Relaxed structures: Cu2CdSnSe4

In Cu2CdSnSe4, every Se atom was replaced by S or Te. Each began in the structure of Cu2CdSnSe4, and the atoms and the lattice relaxed within its symmetry.

Cu2CdSnSe4 (Pmm2), relaxed in PBEsol (GPAW):
{"group": "Pmm2", "cell": {"a": 4.134, "b": 8.204, "c": 5.7}, "sites": [["Cd", "1a", 0, 0, 0.0189], ["Cu", "2h", 0.5, 0.2505, 0.501], ["Se", "1c", 0.5, 0, 0.2911], ["Se", "1d", 0.5, 0.5, 0.2776], ["Se", "2g", 0, 0.2484, 0.714], ["Sn", "1b", 0, 0.5, 0.9825]]}

Cu2CdSnS4 (Pmm2), relaxed in PBEsol (GPAW):
{"group": "Pmm2", "cell": {"a": 3.942, "b": 7.818, "c": 5.423}, "sites": [["Cd", "1a", 0, 0, 0.0184], ["Cu", "2h", 0.5, 0.2504, 0.5015], ["S", "1c", 0.5, 0, 0.2918], ["S", "1d", 0.5, 0.5, 0.274], ["S", "2g", 0, 0.2518, 0.7151], ["Sn", "1b", 0, 0.5, 0.9826]]}

Cu2CdSnS4 (Pmm2), held on the lattice of Cu2CdSnSe4, relaxed in PBEsol (GPAW):
{"group": "Pmm2", "cell": {"a": 4.134, "b": 8.203, "c": 5.7}, "sites": [["Cd", "1a", 0, 0, 0.0262], ["Cu", "2h", 0.5, 0.242, 0.5071], ["S", "1c", 0.5, 0, 0.2906], ["S", "1d", 0.5, 0.5, 0.258], ["S", "2g", 0, 0.2542, 0.7173], ["Sn", "1b", 0, 0.5, 0.9764]]}
